Relaxed structures: Hf6In2N

Films of Hf6In2N were cut with (0001) or (10-10) faces. Each has the bulk's composition, and bare surfaces. Indices refer to the conventional cell of the ordered crystal (P-3m1). The in-plane lattice was held at the bulk's, and all atoms relaxed.

Hf6In2N (P-3m1), relaxed in r2SCAN+SOC:
{"group": "P-3m1", "cell": {"a": 6.282, "c": 5.126}, "sites": [["Hf", "6i", 0.1664, 0.3327, 0.2557], ["In", "2d", "1/3", "2/3", 0.7546], ["N", "1a", 0, 0, 0]]}

The (0001) surface of Hf6In2N (P-3m1), 10.2 Å film, relaxed in r2SCAN+SOC:
18
Lattice="6.2816 0 0 -3.1408 5.44 0 0 0 20.6967" pbc="T T F"
In 0 3.627 6.357
Hf 1.541 0.889 6.508
Hf 4.741 0.889 6.508
Hf 3.141 3.661 6.508
N 0 0 7.805
In 3.141 1.813 9.04
Hf 0 1.811 9.088
Hf -1.572 4.534 9.088
Hf 1.572 4.534 9.088
Hf 1.569 0.906 11.609
Hf 4.713 0.906 11.609
Hf 3.141 3.629 11.609
In 0 3.627 11.657
N 0 0 12.892
Hf 0 1.779 14.189
Hf -1.6 4.551 14.189
Hf 1.6 4.551 14.189
In 3.141 1.813 14.339

The (10-10) surface of Hf6In2N (P-3m1), 10.8 Å film, relaxed in r2SCAN:
18
Lattice="6.2863 0 0 0 5.1301 0 0 0 21.9931" pbc="T T F"
In 0 3.843 6.445
Hf 3.143 3.875 6.521
Hf 1.591 1.301 7.355
Hf 4.695 1.301 7.355
N 3.143 5.113 8.279
Hf 1.564 3.817 9.197
Hf 4.723 3.817 9.197
In 0 1.26 10.062
Hf 3.143 1.295 10.086
Hf 0 3.835 11.907
In 3.143 3.87 11.931
Hf 1.58 1.313 12.796
Hf 4.707 1.313 12.796
N 0 0.017 13.714
Hf 1.552 3.829 14.639
Hf 4.735 3.829 14.639
Hf 0 1.255 15.472
In 3.143 1.287 15.548

The (10-10) surface of Hf6In2N (P-3m1), 10.8 Å film, relaxed in PBEsol:
18
Lattice="6.2306 0 0 0 5.0925 0 0 0 21.9931" pbc="T T F"
In 0 3.821 6.477
Hf 3.115 3.854 6.553
Hf 1.577 1.289 7.387
Hf 4.653 1.289 7.387
N 3.115 5.076 8.308
Hf 1.552 3.79 9.214
Hf 4.678 3.79 9.214
In 0 1.248 10.069
Hf 3.115 1.286 10.097
Hf 0 3.806 11.896
In 3.115 3.844 11.924
Hf 1.563 1.303 12.779
Hf 4.668 1.303 12.779
N 0 0.017 13.685
Hf 1.538 3.803 14.606
Hf 4.693 3.803 14.606
Hf 0 1.239 15.44
In 3.115 1.272 15.516

The (10-10) surface of Hf6In2N (P-3m1), 10.8 Å film, relaxed in r2SCAN+SOC:
18
Lattice="6.2816 0 0 0 5.1257 0 0 0 21.9931" pbc="T T F"
In 0 3.844 6.451
Hf 3.141 3.877 6.52
Hf 1.591 1.303 7.356
Hf 4.691 1.303 7.356
N 3.141 5.112 8.28
Hf 1.564 3.814 9.197
Hf 4.718 3.814 9.197
In 0 1.261 10.062
Hf 3.141 1.292 10.087
Hf 0 3.834 11.906
In 3.141 3.865 11.931
Hf 1.577 1.312 12.796
Hf 4.705 1.312 12.796
N 0 0.014 13.713
Hf 1.55 3.823 14.637
Hf 4.731 3.823 14.637
Hf 0 1.248 15.473
In 3.141 1.281 15.542
